Relaxed structures: KF

In KF, every F atom was replaced by Br or I. Each began in the structure of KF, and the atoms and the lattice relaxed within its symmetry.

KF (Fm-3m), relaxed in r2SCAN+D3(BJ) (VASP):
{"group": "Fm-3m", "cell": {"a": 5.283}, "sites": [["F", "4b", 0, 0, 0.5], ["K", "4a", 0, 0, 0]]}

KI (Fm-3m), relaxed in r2SCAN+D3(BJ) (VASP):
{"group": "Fm-3m", "cell": {"a": 7.018}, "sites": [["I", "4b", 0, 0, 0.5], ["K", "4a", 0, 0, 0]]}
